Relaxed structures: CrO2

In CrO2, every Cr atom was replaced by Si, Mn, Mo or W. Each began in the structure of CrO2, and the atoms and the lattice relaxed within its symmetry.

WO2 (P42/mnm), held on the lattice of CrO2, relaxed in PBEsol (VASP):
{"group": "P4_2/mnm", "cell": {"a": 4.394, "c": 2.891}, "sites": [["O", "4f", 0.2042, 0.2042, 0], ["W", "2b", 0, 0, 0.5]]}
